Relaxed structures: In3AlP3Sb

One point defect at a time was put into In3AlP3Sb: Al vacancy; Al-on-Sb antisite; In-on-Sb antisite. The perfect cell has 32 atoms. Its lattice was held, and the atoms relaxed.

A neutral Al vacancy in In3AlP3Sb (Amm2), 32-atom cell, spin-polarized, relaxed in PBE (VASP):
{"group": "Cmm2", "cell": {"a": 8.538, "b": 16.956, "c": 12.041}, "sites": [["Al", "2a", 0, 0, 0.0134], ["Al", "4e", 0, 0.2474, 0.5175], ["In", "2a", 0, 0, 0.4951], ["In", "2b", 0, 0.5, 0.4957], ["In", "4e", 0, 0.2491, 0.9988], ["In", "8f", 0.241, 0.3815, 0.2357], ["In", "8f", 0.2463, 0.3733, 0.7488], ["P", "4c", 0.25, 0.25, 0.8744], ["P", "4d", 0.2489, 0.5, 0.3713], ["P", "4e", 0, 0.1194, 0.1204], ["P", "4e", 0, 0.1266, 0.6246], ["P", "4e", 0, 0.3704, 0.6196], ["P", "4e", 0, 0.3832, 0.1043], ["Sb", "4c", 0.25, 0.25, 0.3836], ["Sb", "4d", 0.2149, 0.5, 0.9068]]}

A neutral Al-on-Sb antisite in In3AlP3Sb (Amm2), 32-atom cell, spin-polarized, relaxed in PBE (VASP):
{"group": "Cmm2", "cell": {"a": 8.538, "b": 16.956, "c": 12.041}, "sites": [["Al", "2a", 0, 0, 0.8889], ["Al", "4c", 0.25, 0.25, 0.5156], ["Al", "4d", 0.2422, 0, 0.0181], ["In", "4c", 0.25, 0.25, 0.9967], ["In", "4d", 0.2483, 0.5, 0.4969], ["In", "4e", 0, 0.1194, 0.2429], ["In", "4e", 0, 0.1209, 0.741], ["In", "4e", 0, 0.3674, 0.7435], ["In", "4e", 0, 0.38, 0.2443], ["P", "2a", 0, 0, 0.3747], ["P", "2b", 0, 0.5, 0.3735], ["P", "4e", 0, 0.2449, 0.8733], ["P", "8f", 0.2486, 0.3705, 0.6192], ["P", "8f", 0.2486, 0.379, 0.1205], ["Sb", "2b", 0, 0.5, 0.8867], ["Sb", "4e", 0, 0.2494, 0.3861]]}

A neutral In-on-Sb antisite in In3AlP3Sb (Amm2), 32-atom cell, spin-polarized, relaxed in PBE (VASP):
{"group": "Cmm2", "cell": {"a": 8.538, "b": 16.956, "c": 12.041}, "sites": [["Al", "4c", 0.25, 0.25, 0.5146], ["Al", "4d", 0.2489, 0.5, 0.0224], ["In", "2a", 0, 0, 0.8925], ["In", "4c", 0.25, 0.25, 0.9966], ["In", "4d", 0.2479, 0.5, 0.4963], ["In", "4e", 0, 0.1189, 0.2421], ["In", "4e", 0, 0.1235, 0.735], ["In", "4e", 0, 0.3669, 0.7446], ["In", "4e", 0, 0.3788, 0.2465], ["P", "2a", 0, 0, 0.3747], ["P", "2b", 0, 0.5, 0.3731], ["P", "4e", 0, 0.2441, 0.8732], ["P", "8f", 0.2461, 0.3702, 0.6178], ["P", "8f", 0.2469, 0.3783, 0.1219], ["Sb", "2b", 0, 0.5, 0.886], ["Sb", "4e", 0, 0.2479, 0.3863]]}
